Computed properties of LaBiGa2O6 (R3)

LaBiGa2O6 was derived from BiGaO3 (R3c) by replacing 50% of the Bi by Y in an ordered pattern, then replacing Y by La.

How was it computed?
Structure relaxed by PBE in the program VASP. Also run on that structure: G0W0@PBE (VASP). Relaxed separately: the machine-learned potential SevenNet-0+D3(BJ).

Computing times, on virtual CPUs of a shared server
Method | k-points | One run
PBE (VASP) | 5×5×5 | not given
HSE06@PBE (GPAW) | 3×3×3 | 4.7 min on 2 CPUs
G0W0@PBE (VASP) | 3×3×3 | not given
SevenNet-0+D3(BJ) | n/a | under 1 s on 1 CPU
One run is the wall time to compute the 10-atom cell from scratch, at fixed geometry with those k-points, plus any analysis of its bands, orbitals and charges, which differs between methods.

The G0W0@PBE k-mesh misses a band edge, which was reached by a step of 0.11 eV along the PBE bands. Spin-orbit coupling is left out of the properties listed below, though the crystal holds Bi.

Where are the atoms?
The crystal is trigonal (R3). Its primitive cell in POSCAR format:
LaBiGa2O6
1.0
2.7988 1.6159 4.5514
-2.7988 1.6159 4.5514
0 -3.2318 4.5514
O Ga La Bi
6 2 1 1
Direct
0.2706 0.8153 0.6771
0.8153 0.6771 0.2706
0.6771 0.2706 0.8153
0.3178 0.7543 0.1748
0.1748 0.3178 0.7543
0.7543 0.1748 0.3178
0.4887 0.4887 0.4887
0.9937 0.9937 0.9937
0.2349 0.2349 0.2349
0.7186 0.7186 0.7186

What is known of its stability?
At 0 K, PBE finds no imaginary vibration at the zone centre.

What does the calculation predict?
Band gap (eV): PBE gives 2.95, G0W0@PBE gives 4.33
Formation energy (eV/atom): PBE gives −2.074, SevenNet-0+D3(BJ) gives −2.212
Volume per atom (Å³): PBE gives 12.35, SevenNet-0+D3(BJ) gives 12.03
Mean static permittivity: PBE gives 42.8
Bulk modulus (GPa): PBE gives 127, SevenNet-0+D3(BJ) gives 140
Harmonic-mean electron mass (m_e): PBE gives 0.666

In PBE the gap is indirect; the valence edge is mainly O p.